Relaxed structures: LiRhPdBi

In LiRhPdBi, every Pd atom was replaced by Cu or Pt. Each began in the structure of LiRhPdBi, and the atoms and the lattice relaxed within its symmetry.

LiRhCuBi (F-43m), held on the lattice of LiRhPdBi, relaxed in PBEsol (GPAW):
{"group": "F-43m", "cell": {"a": 6.366}, "sites": [["Bi", "4a", 0, 0, 0], ["Cu", "4c", 0.25, 0.25, 0.25], ["Li", "4b", 0, 0, 0.5], ["Rh", "4d", 0.25, 0.25, 0.75]]}
